Relaxed structures: Hf2TiSiO8

Biaxial strain was applied to Hf2TiSiO8 in the (100) plane. Positive strain is tensile. Indices refer to the conventional cell of the ordered crystal (Cmm2). The atoms and the rest of the lattice relaxed, so that the only stress is the imposed one.

Hf2TiSiO8 (Cmm2), relaxed in PBE (Quantum ESPRESSO):
{"group": "Cmm2", "cell": {"a": 6.556, "b": 6.612, "c": 6.107}, "sites": [["Hf", "2a", 0, 0, 0.2435], ["Hf", "2b", 0, 0.5, 0.5076], ["O", "4d", 0.1828, 0, 0.5331], ["O", "4d", 0.1905, 0, 0.9701], ["O", "4e", 0, 0.2889, 0.7634], ["O", "4e", 0, 0.3107, 0.2378], ["Si", "2a", 0, 0, 0.7545], ["Ti", "2b", 0, 0.5, 0.9856]]}

Hf2TiSiO8 (Cmm2), -2% biaxial strain in the (100) plane, relaxed in PBE (Quantum ESPRESSO):
{"group": "Cmm2", "cell": {"a": 6.483, "b": 6.6, "c": 5.985}, "sites": [["Hf", "2a", 0, 0, 0.7562], ["Hf", "2b", 0, 0.5, 0.4909], ["O", "4d", 0.189, 0.5, 0.7633], ["O", "4d", 0.2151, 0.5, 0.237], ["O", "4e", 0, 0.1842, 0.4685], ["O", "4e", 0, 0.1928, 0.0289], ["Si", "2a", 0, 0, 0.2458], ["Ti", "2b", 0, 0.5, 0.0117]]}

Hf2TiSiO8 (Cmm2), -1% biaxial strain in the (100) plane, relaxed in PBE (Quantum ESPRESSO):
{"group": "Cmm2", "cell": {"a": 6.549, "b": 6.577, "c": 6.046}, "sites": [["Hf", "2a", 0, 0, 0.7563], ["Hf", "2b", 0, 0.5, 0.4915], ["O", "4d", 0.1891, 0.5, 0.7628], ["O", "4d", 0.2132, 0.5, 0.2369], ["O", "4e", 0, 0.1834, 0.4677], ["O", "4e", 0, 0.1916, 0.0294], ["Si", "2a", 0, 0, 0.2456], ["Ti", "2b", 0, 0.5, 0.0128]]}

Hf2TiSiO8 (Cmm2), +1% biaxial strain in the (100) plane, relaxed in PBE (Quantum ESPRESSO):
{"group": "Cmm2", "cell": {"a": 6.534, "b": 6.682, "c": 6.169}, "sites": [["Hf", "2a", 0, 0, 0.2433], ["Hf", "2b", 0, 0.5, 0.5059], ["O", "4d", 0.1822, 0, 0.5344], ["O", "4d", 0.1892, 0, 0.9696], ["O", "4e", 0, 0.2914, 0.7639], ["O", "4e", 0, 0.3103, 0.2388], ["Si", "2a", 0, 0, 0.7547], ["Ti", "2b", 0, 0.5, 0.9829]]}

Hf2TiSiO8 (Cmm2), +2% biaxial strain in the (100) plane, relaxed in PBE (Quantum ESPRESSO):
{"group": "Cmm2", "cell": {"a": 6.513, "b": 6.748, "c": 6.23}, "sites": [["Hf", "2a", 0, 0, 0.243], ["Hf", "2b", 0, 0.5, 0.5032], ["O", "4d", 0.1818, 0, 0.536], ["O", "4d", 0.188, 0, 0.9691], ["O", "4e", 0, 0.2941, 0.7647], ["O", "4e", 0, 0.3097, 0.2402], ["Si", "2a", 0, 0, 0.755], ["Ti", "2b", 0, 0.5, 0.9788]]}

Hf2TiSiO8 (Cmm2), +2% biaxial strain in the (100) plane, other dimensions held, relaxed in PBE (Quantum ESPRESSO):
{"group": "Cmm2", "cell": {"a": 6.559, "b": 6.748, "c": 6.23}, "sites": [["Hf", "2a", 0, 0, 0.2427], ["Hf", "2b", 0, 0.5, 0.5036], ["O", "4d", 0.1818, 0, 0.5356], ["O", "4d", 0.1877, 0, 0.9692], ["O", "4e", 0, 0.2945, 0.7648], ["O", "4e", 0, 0.3099, 0.2402], ["Si", "2a", 0, 0, 0.7548], ["Ti", "2b", 0, 0.5, 0.9793]]}
